Relaxed structures: Ga14PbAl10N25

A second Pb atom was put on Ga sites at different distances from the first, in Pb-doped Ga3Al2N5. All runs used one cell of 50 atoms, in which the atoms and the lattice relaxed.

Ga14PbAl10N25 (P1), spin-polarized, relaxed in HSE06:
50
Lattice="6.3327 -0.0017 -4.4734 3.1693 0.003 8.951 -4.7508 -7.9273 -2.2415" pbc="T T T"
N 1.61 -6.359 -5.571
Al 0.031 -6.38 -4.521
Al 3.149 -6.397 -4.441
N -0.006 -7.923 -3.403
N 3.202 -4.803 -3.403
N 3.145 -1.561 -3.268
Ga 1.568 -7.926 -2.231
Ga 1.635 -4.765 -2.244
Pb -1.595 -4.747 -2.218
Al 4.745 -1.56 -2.247
N 1.577 -3.136 -1.15
N 4.726 -3.114 -1.187
N 1.577 -6.339 -1.07
N -1.575 -6.578 -0.921
Al 0.028 -6.395 0.042
Al 3.164 -6.332 -0.012
Ga 3.165 -3.18 -0.008
Ga 6.3 -3.13 -0.046
Ga 3.165 -0.068 0.001
Ga 0.01 0 -0.008
Ga 0.033 -3.128 0.052
N 3.171 -7.868 1.078
N 0.004 -4.802 1.084
N 3.127 -4.795 1.084
N 0.023 -1.554 1.203
N 3.174 -1.631 1.174
N 6.338 -1.581 1.169
Ga -1.573 -4.765 2.226
Ga 1.573 -4.764 2.246
Ga 4.699 -4.765 2.228
Al 1.596 -1.571 2.25
Al 4.764 -1.577 2.231
Al 7.917 -1.495 2.245
N 1.583 -3.129 3.328
N 4.78 -3.123 3.302
N 1.563 -0.025 3.346
N 4.778 -0.033 3.346
N -1.607 -6.364 3.366
N 1.584 -6.342 3.414
Al -0.035 -6.384 4.423
Ga 3.197 -3.136 4.434
Ga 6.312 -3.125 4.522
Ga 3.163 -0.016 4.464
Ga 6.35 -0.004 4.493
N -0.208 -4.797 5.394
N 3.365 -4.797 5.415
N 3.162 -1.589 5.647
Al 4.737 -1.573 6.722
N 4.751 -0.002 7.785
N 1.593 -2.869 7.975

Ga14PbAl10N25 (P1), spin-polarized, relaxed in PBEsol:
50
Lattice="6.3403 -0.0001 -4.4732 3.1736 0.0002 8.9512 -4.7569 -7.9384 -2.2392" pbc="T T T"
N 1.612 -6.368 -5.572
Al 0.03 -6.388 -4.521
Al 3.151 -6.402 -4.438
Ga 3.145 -3.135 -4.427
N -0.005 -7.933 -3.4
N 3.205 -4.806 -3.398
N 3.15 -1.562 -3.272
Ga 1.571 -7.937 -2.229
Pb -1.594 -4.756 -2.222
Ga 1.638 -4.769 -2.238
Al 4.75 -1.564 -2.246
N 4.731 -3.121 -1.181
N 1.579 -6.348 -1.071
N 1.58 -3.14 -1.146
N -1.577 -6.587 -0.92
Al 0.029 -6.401 0.045
Al 3.167 -6.341 -0.009
Ga 3.169 -3.185 -0.003
Ga 6.308 -3.134 -0.043
Ga 3.169 -0.068 -0.002
Ga 0.033 -3.137 0.054
N 3.174 -7.883 1.083
N 0.004 -4.807 1.088
N 3.131 -4.801 1.089
N 0.021 -1.556 1.199
N 3.177 -1.631 1.175
N 6.345 -1.583 1.168
Ga -1.575 -4.771 2.23
Ga 1.574 -4.771 2.249
Ga 4.703 -4.771 2.234
Al 1.596 -1.576 2.249
Al 4.769 -1.581 2.232
Al 7.926 -1.502 2.244
N 1.585 -3.137 3.332
N 4.786 -3.13 3.306
N 1.565 -0.026 3.345
N 4.783 -0.033 3.346
N -1.611 -6.373 3.366
N 1.587 -6.352 3.414
Al -0.035 -6.394 4.423
Ga 3.2 -3.14 4.437
Ga 3.166 -0.016 4.463
Ga 6.356 -0.006 4.492
N -0.214 -4.802 5.396
N 3.379 -4.802 5.413
N 3.167 -1.59 5.646
Al 4.744 -1.578 6.722
N 4.759 -0.002 7.786
N 1.596 -2.886 7.975
Ga 3.183 -0.002 8.941

Ga14PbAl10N25 (P1), spin-polarized, relaxed in r2SCAN:
50
Lattice="6.3312 -0.0013 -4.4759 3.1682 0.0027 8.9556 -4.7498 -7.9365 -2.2422" pbc="T T T"
N 1.611 -6.367 -5.575
Al 0.031 -6.386 -4.524
Al 3.149 -6.403 -4.442
Ga 3.142 -3.132 -4.428
N -0.006 -7.932 -3.408
N 3.2 -4.808 -3.404
N 3.145 -1.56 -3.271
Ga 1.568 -7.935 -2.234
Pb -1.593 -4.751 -2.221
Ga 1.635 -4.769 -2.242
Al 4.744 -1.564 -2.246
N 4.723 -3.12 -1.185
N 1.576 -6.348 -1.071
N 1.577 -3.138 -1.149
N -1.574 -6.59 -0.919
Al 0.028 -6.401 0.044
Al 3.162 -6.339 -0.01
Ga 3.164 -3.182 -0.003
Ga 6.297 -3.134 -0.044
Ga 3.164 -0.068 -0.001
Ga 0.034 -3.133 0.055
N 3.17 -7.879 1.078
N 0.005 -4.808 1.086
N 3.125 -4.801 1.085
N 0.021 -1.554 1.201
N 3.173 -1.63 1.177
N 6.337 -1.581 1.168
Ga -1.573 -4.77 2.228
Ga 1.572 -4.769 2.25
Ga 4.696 -4.769 2.231
Al 4.764 -1.582 2.233
Al 7.914 -1.499 2.246
Al 1.593 -1.575 2.25
N 1.583 -3.133 3.331
N 4.779 -3.128 3.306
N 1.563 -0.026 3.344
N 4.775 -0.033 3.343
N -1.609 -6.371 3.367
N 1.584 -6.351 3.415
Al -0.037 -6.39 4.424
Ga 3.196 -3.139 4.439
Ga 3.161 -0.014 4.465
Ga 6.346 -0.004 4.493
N -0.217 -4.802 5.393
N 3.374 -4.802 5.412
N 3.161 -1.588 5.649
Al 4.736 -1.576 6.725
N 4.751 -0.001 7.785
N 1.593 -2.87 7.984
Ga 3.179 0.003 8.946

Ga14PbAl10N25 (P1), spin-polarized, relaxed in r2SCAN+rVV10:
50
Lattice="6.3217 -0.0002 -4.4675 3.1645 0.0001 8.9401 -4.7429 -7.9218 -2.2364" pbc="T T T"
N 1.608 -6.354 -5.563
Al 0.031 -6.375 -4.515
Ga 3.138 -3.127 -4.42
N -0.003 -7.915 -3.397
N 3.195 -4.801 -3.398
N 3.14 -1.558 -3.265
Ga 1.633 -4.759 -2.237
Pb -1.59 -4.742 -2.216
Al 4.735 -1.559 -2.241
N 4.716 -3.111 -1.182
N 1.572 -6.337 -1.07
N 1.573 -3.129 -1.149
N -1.57 -6.577 -0.916
Al -3.177 -6.392 0.033
Al 0.029 -6.392 0.044
Al 3.155 -6.328 -0.01
Ga 3.158 -3.178 -0.003
Ga 6.288 -3.129 -0.043
Ga 3.16 -0.069 0
Ga 0.009 -0.001 -0.008
Ga 6.311 -0.002 0.01
Ga 0.033 -3.128 0.056
N 3.165 -7.862 1.079
N 0.001 -4.802 1.083
N 3.122 -4.795 1.085
N 0.02 -1.551 1.203
N 3.168 -1.629 1.177
N 6.328 -1.582 1.171
Ga -1.572 -4.761 2.227
Ga 1.569 -4.761 2.244
Ga 4.692 -4.761 2.228
Al 1.591 -1.574 2.248
Al 4.756 -1.579 2.23
Al 7.904 -1.495 2.244
N 1.582 -3.129 3.327
N 4.774 -3.121 3.3
N 1.562 -0.026 3.338
N 4.768 -0.035 3.339
N -1.607 -6.36 3.364
N 1.583 -6.336 3.411
Al -0.036 -6.381 4.416
Ga 3.193 -3.136 4.433
Ga 3.157 -0.017 4.46
Ga 6.337 -0.005 4.487
N -0.213 -4.798 5.383
N 3.37 -4.798 5.404
N 3.159 -1.589 5.644
Al 4.732 -1.571 6.715
N 4.744 0 7.774
N 1.592 -2.865 7.969

Ga13Pb2Al10N25 (P1), close pair, relaxed in HSE06:
50
Lattice="6.3411 0.0076 -4.4736 3.217 -0.0039 9.0131 -4.7846 -8.0037 -2.2643" pbc="T T T"
N 1.59 -6.406 -5.584
Al 0.006 -6.415 -4.522
Pb 3.179 -3.198 -4.494
N -0.011 -7.974 -3.401
N 3.187 -5 -3.286
N 3.16 -1.456 -3.207
Ga 1.567 -4.836 -2.199
Al 4.79 -1.537 -2.205
N 1.618 -3.161 -1.163
N 4.737 -3.128 -1.196
N 1.561 -6.417 -1.049
N -1.561 -6.725 -0.899
Al -3.182 -6.53 0.015
Al 3.163 -6.378 -0.007
Ga 3.191 -3.213 -0.003
Ga 6.304 -3.166 -0.021
Ga 3.174 -0.072 0.015
Ga 6.347 0.001 0.044
Al 0.011 -6.477 0.056
Ga 0.113 -3.135 0.086
N 3.186 -7.892 1.102
N 0 -4.848 1.09
N 3.115 -4.841 1.083
N 3.181 -1.658 1.17
N 6.375 -1.597 1.212
N 0.049 -1.547 1.236
Ga 4.709 -4.849 2.197
Al 4.762 -1.566 2.225
Ga 1.619 -7.95 2.271
Ga -1.544 -4.843 2.286
Ga 1.577 -4.805 2.267
Al 1.619 -1.599 2.279
Al 7.998 -1.432 2.261
N 4.651 -3.158 3.243
N -1.606 -6.466 3.376
N 1.606 -6.383 3.446
N 1.577 -3.166 3.354
N 1.583 -0.061 3.381
N 4.833 -0.048 3.39
Al -0.035 -6.453 4.442
Ga 3.151 -3.184 4.5
Ga 3.203 -0.025 4.479
N -0.244 -4.858 5.336
N 3.343 -4.842 5.507
N 0.009 -7.998 5.59
N 3.227 -1.593 5.662
Ga -1.566 -8.005 6.746
Pb 1.516 -4.805 6.825
Al 4.764 -1.57 6.806
N 1.861 -2.757 7.98

Ga13Pb2Al10N25 (P1), close pair, relaxed in PBEsol:
50
Lattice="6.3628 0.0096 -4.483 3.2175 -0.0132 9.0172 -4.7931 -8.0017 -2.2543" pbc="T T T"
N 1.601 -6.401 -5.585
Al 0.016 -6.413 -4.523
Pb 3.177 -3.216 -4.5
N -0.006 -7.968 -3.39
N 3.21 -5.041 -3.245
N 3.176 -1.437 -3.203
Pb -1.667 -4.804 -2.208
Ga 1.594 -4.84 -2.189
Al 4.8 -1.538 -2.209
N 1.632 -3.164 -1.161
N 4.752 -3.131 -1.186
N 1.564 -6.423 -1.037
N -1.574 -6.686 -0.895
Al -3.201 -6.53 0.04
Al 3.175 -6.391 -0.002
Ga 3.2 -3.213 0.002
Ga 6.323 -3.155 -0.02
Ga 3.179 -0.06 0.005
Ga 6.366 0.002 0.039
Al 0.015 -6.466 0.07
Ga 0.117 -3.145 0.078
N 3.19 -7.919 1.112
N -0.002 -4.844 1.103
N 3.123 -4.848 1.082
N 0.033 -1.558 1.225
N 3.179 -1.641 1.158
N 6.389 -1.595 1.209
Ga 4.708 -4.845 2.211
Al 4.765 -1.56 2.217
Al 8.023 -1.449 2.24
Ga 1.618 -7.958 2.283
Ga 4.785 -8.004 2.279
Ga -1.547 -4.846 2.304
Ga 1.582 -4.807 2.272
Al 1.613 -1.609 2.272
N 4.619 -3.153 3.207
N -1.599 -6.467 3.406
N 1.569 -3.173 3.359
N 1.584 -0.077 3.381
N 4.835 -0.041 3.388
N 1.611 -6.381 3.456
Al -0.026 -6.455 4.465
Ga 3.16 -3.178 4.488
Ga 3.207 -0.023 4.482
N -0.231 -4.844 5.384
N 3.379 -4.837 5.5
N 0.003 -7.999 5.61
N 3.236 -1.594 5.655
Al 4.775 -1.577 6.806
N 1.878 -2.84 7.921

Ga13Pb2Al10N25 (P1), close pair, relaxed in r2SCAN:
50
Lattice="6.3537 0.0119 -4.4796 3.2196 -0.0125 9.0198 -4.7924 -8.0031 -2.257" pbc="T T T"
N 1.594 -6.4 -5.58
Al 0.008 -6.414 -4.522
Pb 3.183 -3.214 -4.505
N -0.011 -7.971 -3.396
N 3.196 -5.034 -3.252
N 3.171 -1.442 -3.205
Ga 1.58 -4.836 -2.19
Al 4.796 -1.538 -2.206
N 1.629 -3.159 -1.16
N 4.75 -3.128 -1.186
N 1.561 -6.42 -1.039
N -1.573 -6.7 -0.893
Al -3.196 -6.535 0.037
Al 3.166 -6.385 0
Ga 3.198 -3.21 0.002
Ga 6.317 -3.16 -0.016
Ga 3.178 -0.064 0.011
Ga 6.357 0.002 0.042
Al 0.012 -6.47 0.064
Ga 0.119 -3.137 0.082
N 3.188 -7.907 1.109
N -0.003 -4.847 1.098
N 3.117 -4.845 1.082
N 0.042 -1.554 1.235
N 3.178 -1.645 1.167
N 6.385 -1.595 1.215
Ga 4.702 -4.846 2.209
Al 4.763 -1.564 2.222
Al 8.018 -1.438 2.249
Ga 1.615 -7.957 2.279
Ga 4.779 -8.002 2.282
Ga -1.548 -4.847 2.3
Ga 1.578 -4.81 2.273
Al 1.615 -1.606 2.279
N 4.622 -3.154 3.221
N -1.603 -6.467 3.402
N 1.572 -3.171 3.358
N 1.586 -0.074 3.384
N 4.833 -0.042 3.384
N 1.607 -6.386 3.459
Al -0.03 -6.457 4.46
Ga 3.155 -3.181 4.499
Ga 3.208 -0.024 4.485
N -0.238 -4.854 5.371
N 3.36 -4.844 5.51
N 0.005 -8.001 5.606
N 3.236 -1.592 5.662
Pb 1.536 -4.811 6.824
Al 4.775 -1.577 6.808
N 1.892 -2.802 7.938

Ga13Pb2Al10N25 (P1), close pair, relaxed in r2SCAN+rVV10:
50
Lattice="6.3416 0.0125 -4.4689 3.2157 -0.0124 9.0014 -4.7849 -7.9874 -2.253" pbc="T T T"
N 1.592 -6.386 -5.569
Al 0.007 -6.399 -4.512
Pb 3.177 -3.207 -4.495
N -0.013 -7.954 -3.39
N 3.189 -5.021 -3.247
N 3.163 -1.442 -3.198
Ga 1.575 -4.827 -2.184
Al 4.787 -1.534 -2.202
N 1.627 -3.154 -1.158
N 4.74 -3.12 -1.185
N 1.557 -6.406 -1.035
N -1.57 -6.69 -0.889
Al -3.191 -6.523 0.036
Al 3.161 -6.371 -0.001
Ga 3.193 -3.204 0.002
Ga 6.305 -3.152 -0.017
Ga 3.172 -0.064 0.011
Ga 6.345 0.002 0.044
Al 0.011 -6.459 0.065
Ga 0.12 -3.131 0.084
N 3.181 -7.889 1.107
N -0.004 -4.837 1.095
N 3.11 -4.834 1.08
N 0.043 -1.551 1.234
N 3.175 -1.643 1.165
N 6.374 -1.594 1.216
Ga 4.694 -4.837 2.205
Al 4.756 -1.56 2.22
Al 8.004 -1.433 2.246
Ga 1.614 -7.942 2.275
Ga -1.546 -4.837 2.295
Ga 1.574 -4.801 2.269
Al 1.614 -1.603 2.274
N 4.618 -3.149 3.218
N -1.599 -6.454 3.393
N 1.57 -3.165 3.351
N 1.583 -0.075 3.379
N 4.828 -0.043 3.381
N 1.607 -6.375 3.452
Al -0.028 -6.444 4.45
Ga 3.149 -3.175 4.489
Ga 3.204 -0.024 4.475
Ga 9.554 0 4.531
N -0.24 -4.843 5.355
N 3.352 -4.832 5.501
N 0.006 -7.985 5.594
N 3.231 -1.589 5.648
Pb 1.529 -4.8 6.814
Al 4.765 -1.574 6.795
N 1.889 -2.789 7.929

Ga13Pb2Al10N25 (P1), middle pair, relaxed in HSE06:
50
Lattice="6.3595 0.0007 -4.4792 3.2096 0.0027 9.0008 -4.7866 -8.0072 -2.2624" pbc="T T T"
N 1.599 -6.423 -5.616
N 3.091 -4.846 -3.492
N -0.011 -7.963 -3.415
N 3.155 -1.571 -3.273
Ga 1.561 -4.812 -2.251
Al 4.766 -1.493 -2.26
Ga 1.575 -8.002 -2.24
N 1.607 -3.164 -1.159
N 1.6 -6.408 -1.081
N 4.739 -2.961 -1.093
N -1.558 -6.71 -0.874
Al -3.203 -6.494 -0.019
Al 0.043 -6.507 0.016
Al 3.153 -6.423 0.032
Ga 3.153 -3.183 0.049
Ga 0.049 -3.108 0.021
Ga 6.367 -3.126 0.003
Ga 3.197 -0.063 0.034
N 0.138 -4.85 1.004
N 3.187 -7.942 1.112
N 3.157 -4.845 1.083
N 0.039 -1.558 1.223
N 3.194 -1.645 1.211
N 6.396 -1.573 1.207
Ga 4.762 -4.812 2.208
Pb -1.572 -4.805 2.287
Ga 1.641 -4.81 2.278
Al 1.61 -1.582 2.274
Al 4.803 -1.593 2.255
Al 7.984 -1.507 2.304
N 1.606 -3.156 3.343
N 4.806 -3.154 3.309
N -1.628 -6.615 3.442
N 1.605 -6.409 3.425
N 1.574 -0.031 3.365
N 4.833 -0.046 3.386
Al -0.008 -6.482 4.46
Al 3.23 -6.412 4.465
Ga 3.228 -3.198 4.475
Ga 6.36 -3.115 4.507
Ga 3.189 -0.105 4.467
Ga 6.401 -0.01 4.539
N -0.319 -4.845 5.238
N 3.362 -4.845 5.46
N 3.202 -1.637 5.685
Pb 1.496 -4.793 6.783
Al 4.789 -1.592 6.765
N 4.815 -0.02 7.848
N 1.654 -2.833 8.064
Ga 3.221 0.002 8.991

Ga13Pb2Al10N25 (P1), middle pair, relaxed in PBEsol:
50
Lattice="6.3714 -0.0003 -4.4926 3.2014 0.0025 9.0075 -4.7874 -8.0171 -2.2593" pbc="T T T"
N 1.605 -6.438 -5.634
N 3.076 -4.851 -3.523
N -0.007 -7.956 -3.419
N 3.163 -1.573 -3.287
Ga 1.583 -4.817 -2.252
Al 4.77 -1.49 -2.26
Ga 1.58 -8.014 -2.247
Al 1.586 -1.599 -2.242
N 1.612 -3.169 -1.166
N 1.613 -0.026 -1.15
N 1.607 -6.421 -1.094
N 4.746 -2.922 -1.056
N -1.575 -6.683 -0.896
Al -3.222 -6.499 -0.01
Al 0.049 -6.503 0.009
Al 3.158 -6.441 0.033
Ga 0.051 -3.125 0.017
Ga 6.374 -3.125 0
Ga 3.199 -0.064 0.024
Ga 3.157 -3.181 0.05
N 0.163 -4.853 0.971
N 3.18 -7.974 1.117
N 3.17 -4.85 1.083
N 0.024 -1.566 1.213
N 3.184 -1.631 1.213
N 6.401 -1.573 1.204
Ga 4.757 -4.817 2.219
Al 4.798 -1.589 2.247
Pb -1.569 -4.808 2.301
Ga 1.635 -4.816 2.268
Al 1.599 -1.588 2.273
Al 7.987 -1.516 2.286
N 1.598 -3.167 3.347
N 4.808 -3.155 3.301
N 1.597 -6.414 3.425
N 1.57 -0.031 3.365
N 4.819 -0.038 3.378
N -1.629 -6.663 3.491
Al -0.008 -6.494 4.475
Al 3.227 -6.421 4.454
Ga 3.227 -3.195 4.464
Ga 6.347 -3.125 4.513
Ga 3.183 -0.104 4.478
Ga 6.391 -0.008 4.534
N -0.264 -4.846 5.316
N 3.372 -4.846 5.451
N 3.198 -1.653 5.686
Pb 1.538 -4.805 6.773
N 1.627 -2.886 8.044
Ga 3.21 -0.004 8.992

Ga13Pb2Al10N25 (P1), middle pair, relaxed in r2SCAN:
50
Lattice="6.3681 0.0012 -4.4886 3.2024 0.0008 9.0032 -4.7869 -8.0162 -2.2575" pbc="T T T"
N 1.608 -6.434 -5.626
N 3.086 -4.855 -3.511
N -0.008 -7.961 -3.417
N 3.16 -1.569 -3.278
Ga 1.573 -4.816 -2.254
Al 4.769 -1.489 -2.26
Al 1.585 -1.596 -2.238
N 1.607 -3.165 -1.164
N 1.602 -6.418 -1.087
N 4.742 -2.936 -1.074
N -1.568 -6.703 -0.878
Al -3.212 -6.505 -0.012
Al 0.045 -6.512 0.013
Al 3.153 -6.437 0.032
Ga 0.048 -3.117 0.02
Ga 6.372 -3.129 0.003
Ga 3.198 -0.062 0.029
Ga 6.366 0.002 0.015
Ga 3.152 -3.183 0.05
N 0.151 -4.858 0.986
N 3.182 -7.961 1.112
N 3.16 -4.853 1.08
N 0.03 -1.562 1.222
N 3.188 -1.638 1.213
N 6.398 -1.576 1.208
Ga 4.758 -4.818 2.209
Pb -1.571 -4.808 2.298
Ga 1.638 -4.816 2.273
Al 1.603 -1.589 2.274
Al 4.8 -1.594 2.25
Al 7.985 -1.513 2.295
N 1.601 -3.163 3.346
N 4.81 -3.156 3.301
N 1.599 -6.414 3.43
N 1.57 -0.035 3.363
N 4.825 -0.044 3.379
N -1.632 -6.647 3.47
Al -0.011 -6.491 4.47
Al 3.231 -6.42 4.457
Ga 3.231 -3.2 4.468
Ga 6.354 -3.121 4.51
Ga 3.184 -0.109 4.472
Ga 6.395 -0.008 4.534
N -0.298 -4.849 5.275
N 3.377 -4.851 5.444
N 3.198 -1.649 5.689
Pb 1.522 -4.801 6.775
N 4.811 -0.021 7.849
N 1.635 -2.854 8.058
Ga 3.212 -0.003 8.99

Ga13Pb2Al10N25 (P1), middle pair, relaxed in r2SCAN+rVV10:
50
Lattice="6.3558 0.001 -4.4785 3.1993 0.0019 8.9873 -4.7795 -8.0028 -2.2554" pbc="T T T"
N 1.605 -6.42 -5.615
N 3.082 -4.844 -3.504
N -0.008 -7.947 -3.41
N 3.154 -1.565 -3.272
Al 4.76 -1.484 -2.257
Ga 1.576 -8 -2.237
Ga 1.571 -4.809 -2.247
Pb 4.788 -4.799 -2.18
Al 1.582 -1.593 -2.233
N 1.605 -3.161 -1.163
N 1.598 -6.407 -1.085
N 4.733 -2.929 -1.072
N -1.565 -6.691 -0.878
Al -3.206 -6.493 -0.011
Al 0.045 -6.5 0.014
Al 3.146 -6.423 0.031
Ga 0.05 -3.112 0.02
Ga 6.361 -3.122 0.003
Ga 3.194 -0.061 0.029
Ga 3.146 -3.179 0.05
N 0.147 -4.847 0.984
N 3.177 -7.946 1.109
N 3.15 -4.843 1.08
N 0.03 -1.559 1.218
N 3.183 -1.635 1.208
N 6.388 -1.575 1.207
Ga 4.75 -4.81 2.202
Al 4.791 -1.591 2.247
Ga 1.633 -4.808 2.271
Al 1.601 -1.588 2.268
Al 7.974 -1.51 2.292
N 1.6 -3.159 3.341
N 4.804 -3.153 3.295
N 1.599 -6.403 3.423
N 1.569 -0.037 3.357
N 4.818 -0.044 3.374
N -1.629 -6.638 3.461
Al -0.008 -6.48 4.459
Al 3.227 -6.409 4.45
Ga 3.226 -3.194 4.46
Ga 6.344 -3.114 4.504
Ga 3.18 -0.11 4.463
Ga 6.386 -0.006 4.527
N -0.3 -4.84 5.255
N 3.367 -4.842 5.441
N 3.196 -1.646 5.678
Pb 1.512 -4.793 6.763
N 4.804 -0.019 7.837
N 1.637 -2.851 8.045
Ga 3.208 -0.001 8.976

Ga13Pb2Al10N25 (P1), far pair, relaxed in HSE06:
50
Lattice="6.3675 0.0006 -4.5146 3.1739 0.0104 9.0152 -4.7765 -7.9963 -2.2575" pbc="T T T"
N 1.624 -6.427 -5.632
Al 0.077 -6.409 -4.527
Ga 3.159 -3.214 -4.469
N -0.006 -7.992 -3.439
N 3.228 -4.871 -3.43
N 3.139 -1.717 -3.156
Ga 1.629 -4.803 -2.282
Pb -1.583 -4.734 -2.204
Al 1.528 -1.621 -2.194
Al 4.803 -1.601 -2.215
N 4.755 -3.162 -1.184
N 1.576 -6.391 -1.089
N 1.547 -3.184 -1.141
N -1.61 -6.686 -0.938
Al 3.196 -6.318 -0.074
Al -3.192 -6.469 0.024
Al -0.02 -6.419 -0.018
Ga 3.161 -3.212 -0.023
Ga 6.333 -3.181 -0.034
Ga 3.186 -0.069 -0.004
Ga 0.078 0 0.004
Ga 6.341 0.003 0.006
Ga -0.017 -3.126 0.055
N 3.338 -7.872 0.959
N -0.008 -4.838 1.074
N 3.127 -4.827 1.084
N 3.17 -1.666 1.156
N 6.365 -1.587 1.168
N 0.03 -1.549 1.235
Ga -1.575 -4.803 2.23
Ga 4.722 -4.805 2.231
Ga 1.567 -4.745 2.237
Al 4.76 -1.629 2.192
Al 7.968 -1.513 2.232
Al 1.605 -1.579 2.273
N 4.8 -3.141 3.31
N 4.681 -0.038 3.271
N -1.605 -6.413 3.357
N 1.584 -3.141 3.356
N 1.544 -0.029 3.377
N 1.589 -6.279 3.506
Al -0.071 -6.407 4.486
Ga 3.217 -3.18 4.456
Ga 3.121 -0.015 4.497
Pb 6.417 -0.05 4.51
N -0.241 -4.841 5.435
N 3.425 -4.828 5.41
N 3.178 -1.606 5.667
N 4.782 -0.001 7.823
N 1.539 -2.68 8.153

Ga13Pb2Al10N25 (P1), far pair, relaxed in PBEsol:
50
Lattice="6.3871 0.0032 -4.5147 3.1888 -0.0037 9.0228 -4.7893 -7.9896 -2.2503" pbc="T T T"
N 1.62 -6.411 -5.614
Al 0.064 -6.391 -4.509
Ga 3.165 -3.216 -4.466
N 0.25 -4.8 -3.554
N -0.005 -7.983 -3.426
N 3.238 -4.872 -3.418
N 3.171 -1.785 -3.141
Ga -4.716 -7.987 -2.258
Ga 1.66 -4.793 -2.249
Al 1.555 -1.627 -2.202
Al 4.812 -1.606 -2.216
N 4.784 -3.166 -1.162
N 1.594 -6.39 -1.073
N 1.56 -3.185 -1.123
N -1.606 -6.641 -0.934
Al 3.225 -6.345 -0.055
Al -3.213 -6.459 0.039
Al -0.002 -6.405 -0.001
Ga 3.179 -3.222 -0.014
Ga 6.362 -3.165 -0.026
Ga 3.202 -0.071 -0.008
Ga 6.358 0.002 0.012
Ga 0.003 -3.151 0.059
N 3.404 -7.914 0.949
N 0 -4.833 1.095
N 3.141 -4.839 1.102
N 3.172 -1.665 1.15
N 0.013 -1.562 1.212
N 6.386 -1.587 1.181
Ga -1.574 -4.799 2.242
Al 4.766 -1.621 2.196
Ga 4.721 -4.803 2.258
Ga 1.578 -4.744 2.265
Al 1.601 -1.578 2.264
N 4.617 -0.023 3.219
N 4.816 -3.145 3.321
N -1.594 -6.401 3.367
N 1.595 -3.127 3.367
N 1.534 -0.029 3.372
N 1.6 -6.209 3.575
Al -0.059 -6.401 4.503
Ga 3.234 -3.164 4.463
Ga 3.127 -0.013 4.493
Pb 6.405 -0.034 4.517
N -0.249 -4.818 5.472
N 3.206 -1.61 5.666
Al 1.622 -1.532 6.735
Pb 1.587 -4.781 6.782
N 4.821 -0.01 7.832
N 1.573 -2.862 8.054

Ga13Pb2Al10N25 (P1), far pair, relaxed in r2SCAN+rVV10:
50
Lattice="6.3642 0.0043 -4.5072 3.1768 0.0033 9.0069 -4.7764 -7.9843 -2.2507" pbc="T T T"
N 1.619 -6.41 -5.615
Al 0.069 -6.392 -4.515
Ga 3.152 -3.211 -4.458
N -0.008 -7.975 -3.429
N 3.224 -4.866 -3.418
N 3.146 -1.746 -3.138
Ga -4.699 -7.983 -2.253
Ga 1.637 -4.79 -2.261
Pb -1.587 -4.741 -2.212
Al 1.534 -1.621 -2.192
Al 4.797 -1.6 -2.207
N 4.757 -3.157 -1.17
N 1.578 -6.381 -1.078
N 1.55 -3.178 -1.128
N -1.609 -6.671 -0.927
Al 3.202 -6.318 -0.068
Al -3.197 -6.458 0.032
Al -0.016 -6.405 -0.012
Ga 3.162 -3.212 -0.014
Ga 6.334 -3.17 -0.027
Ga 3.187 -0.071 -0.005
Ga 6.338 0.004 0.01
Ga -0.011 -3.135 0.059
N 3.363 -7.876 0.949
N -0.003 -4.834 1.083
N 3.125 -4.829 1.093
N 3.165 -1.664 1.157
N 0.019 -1.554 1.225
N 6.362 -1.584 1.173
Ga -1.573 -4.795 2.232
Ga 4.712 -4.797 2.243
Al 4.755 -1.623 2.192
Al 7.972 -1.514 2.221
Ga 1.568 -4.738 2.251
Al 1.597 -1.576 2.266
N 4.649 -0.029 3.245
N 4.799 -3.137 3.311
N -1.597 -6.4 3.355
N 1.586 -3.127 3.357
N 1.537 -0.03 3.369
N 1.59 -6.244 3.531
Al -0.067 -6.397 4.485
Ga 3.219 -3.169 4.455
Ga 3.119 -0.014 4.489
Pb 6.406 -0.047 4.508
N -0.252 -4.829 5.439
N 3.437 -4.814 5.42
N 3.187 -1.606 5.66
N 4.794 -0.003 7.814
N 1.55 -2.746 8.103
